Relaxed structures: WMoAgAl5

Biaxial strain was applied to WMoAgAl5 in the (100) plane. Positive strain is tensile. Indices refer to the conventional cell of the ordered crystal (P4/mmm). The atoms and the rest of the lattice relaxed, so that the only stress is the imposed one.

WMoAgAl5 (P4/mmm), relaxed in r2SCAN (VASP):
{"group": "P4/mmm", "cell": {"a": 3.85, "c": 8.263}, "sites": [["Ag", "1b", 0, 0, 0.5], ["Al", "1c", 0.5, 0.5, 0], ["Al", "4i", 0, 0.5, 0.2567], ["Mo", "1a", 0, 0, 0], ["W", "1d", 0.5, 0.5, 0.5]]}

WMoAgAl5 (P4/mmm), relaxed in optB88-vdW (CP2K):
{"group": "P4/mmm", "cell": {"a": 3.877, "c": 8.377}, "sites": [["Ag", "1b", 0, 0, 0.5], ["Al", "1c", 0.5, 0.5, 0], ["Al", "4i", 0, 0.5, 0.2573], ["Mo", "1a", 0, 0, 0], ["W", "1d", 0.5, 0.5, 0.5]]}

WMoAgAl5 (P4/mmm), +1.2% biaxial strain in the (100) plane, relaxed in r2SCAN (VASP):
{"group": "Pmmm", "cell": {"a": 3.808, "b": 3.896, "c": 8.362}, "sites": [["Ag", "1c", 0, 0, 0.5], ["Al", "1f", 0.5, 0.5, 0], ["Al", "2r", 0, 0.5, 0.2576], ["Al", "2s", 0.5, 0, 0.2566], ["Mo", "1a", 0, 0, 0], ["W", "1h", 0.5, 0.5, 0.5]]}

WMoAgAl5 (P4/mmm), +1.2% biaxial strain in the (100) plane, relaxed in LDA (VASP):
{"group": "Pmmm", "cell": {"a": 3.769, "b": 3.859, "c": 8.317}, "sites": [["Ag", "1c", 0, 0, 0.5], ["Al", "1f", 0.5, 0.5, 0], ["Al", "2r", 0, 0.5, 0.2579], ["Al", "2s", 0.5, 0, 0.257], ["Mo", "1a", 0, 0, 0], ["W", "1h", 0.5, 0.5, 0.5]]}

WMoAgAl5 (P4/mmm), +1.2% biaxial strain in the (100) plane, relaxed in optB88-vdW (CP2K):
{"group": "Pmmm", "cell": {"a": 3.833, "b": 3.924, "c": 8.475}, "sites": [["Ag", "1c", 0, 0, 0.5], ["Al", "1f", 0.5, 0.5, 0], ["Al", "2r", 0, 0.5, 0.2583], ["Al", "2s", 0.5, 0, 0.2571], ["Mo", "1a", 0, 0, 0], ["W", "1h", 0.5, 0.5, 0.5]]}

WMoAgAl5 (P4/mmm), +2.4% biaxial strain in the (100) plane, relaxed in r2SCAN (VASP):
{"group": "Pmmm", "cell": {"a": 3.765, "b": 3.942, "c": 8.461}, "sites": [["Ag", "1c", 0, 0, 0.5], ["Al", "1f", 0.5, 0.5, 0], ["Al", "2r", 0, 0.5, 0.2586], ["Al", "2s", 0.5, 0, 0.2561], ["Mo", "1a", 0, 0, 0], ["W", "1h", 0.5, 0.5, 0.5]]}

WMoAgAl5 (P4/mmm), +2.4% biaxial strain in the (100) plane, relaxed in LDA (VASP):
{"group": "Pmmm", "cell": {"a": 3.724, "b": 3.905, "c": 8.416}, "sites": [["Ag", "1c", 0, 0, 0.5], ["Al", "1f", 0.5, 0.5, 0], ["Al", "2r", 0, 0.5, 0.2588], ["Al", "2s", 0.5, 0, 0.2564], ["Mo", "1a", 0, 0, 0], ["W", "1h", 0.5, 0.5, 0.5]]}

WMoAgAl5 (P4/mmm), +2.4% biaxial strain in the (100) plane, relaxed in optB88-vdW (CP2K):
{"group": "Pmmm", "cell": {"a": 3.789, "b": 3.97, "c": 8.576}, "sites": [["Ag", "1c", 0, 0, 0.5], ["Al", "1f", 0.5, 0.5, 0], ["Al", "2r", 0, 0.5, 0.2593], ["Al", "2s", 0.5, 0, 0.2565], ["Mo", "1a", 0, 0, 0], ["W", "1h", 0.5, 0.5, 0.5]]}

WMoAgAl5 (P4/mmm), +3.6% biaxial strain in the (100) plane, relaxed in r2SCAN (VASP):
{"group": "Pmmm", "cell": {"a": 3.72, "b": 3.989, "c": 8.56}, "sites": [["Ag", "1c", 0, 0, 0.5], ["Al", "1f", 0.5, 0.5, 0], ["Al", "2r", 0, 0.5, 0.2596], ["Al", "2s", 0.5, 0, 0.2553], ["Mo", "1a", 0, 0, 0], ["W", "1h", 0.5, 0.5, 0.5]]}

WMoAgAl5 (P4/mmm), +3.6% biaxial strain in the (100) plane, relaxed in LDA (VASP):
{"group": "Pmmm", "cell": {"a": 3.677, "b": 3.951, "c": 8.515}, "sites": [["Ag", "1c", 0, 0, 0.5], ["Al", "1f", 0.5, 0.5, 0], ["Al", "2r", 0, 0.5, 0.2599], ["Al", "2s", 0.5, 0, 0.2556], ["Mo", "1a", 0, 0, 0], ["W", "1h", 0.5, 0.5, 0.5]]}

WMoAgAl5 (P4/mmm), +3.6% biaxial strain in the (100) plane, relaxed in optB88-vdW (CP2K):
{"group": "Pmmm", "cell": {"a": 3.746, "b": 4.017, "c": 8.676}, "sites": [["Ag", "1c", 0, 0, 0.5], ["Al", "1f", 0.5, 0.5, 0], ["Al", "2r", 0, 0.5, 0.2606], ["Al", "2s", 0.5, 0, 0.2556], ["Mo", "1a", 0, 0, 0], ["W", "1h", 0.5, 0.5, 0.5]]}

WMoAgAl5 (P4/mmm), +3.6% biaxial strain in the (100) plane, other dimensions held, relaxed in r2SCAN (VASP):
{"group": "Pmmm", "cell": {"a": 3.85, "b": 3.989, "c": 8.56}, "sites": [["Ag", "1c", 0, 0, 0.5], ["Al", "1f", 0.5, 0.5, 0], ["Al", "2r", 0, 0.5, 0.2598], ["Al", "2s", 0.5, 0, 0.2574], ["Mo", "1a", 0, 0, 0], ["W", "1h", 0.5, 0.5, 0.5]]}

WMoAgAl5 (P4/mmm), +3.6% biaxial strain in the (100) plane, other dimensions held, relaxed in LDA (VASP):
{"group": "Pmmm", "cell": {"a": 3.813, "b": 3.951, "c": 8.515}, "sites": [["Ag", "1c", 0, 0, 0.5], ["Al", "1f", 0.5, 0.5, 0], ["Al", "2r", 0, 0.5, 0.2602], ["Al", "2s", 0.5, 0, 0.258], ["Mo", "1a", 0, 0, 0], ["W", "1h", 0.5, 0.5, 0.5]]}

WMoAgAl5 (P4/mmm), +3.6% biaxial strain in the (100) plane, other dimensions held, relaxed in optB88-vdW (CP2K):
{"group": "Pmmm", "cell": {"a": 3.877, "b": 4.017, "c": 8.676}, "sites": [["Ag", "1c", 0, 0, 0.5], ["Al", "1f", 0.5, 0.5, 0], ["Al", "2r", 0, 0.5, 0.2607], ["Al", "2s", 0.5, 0, 0.258], ["Mo", "1a", 0, 0, 0], ["W", "1h", 0.5, 0.5, 0.5]]}
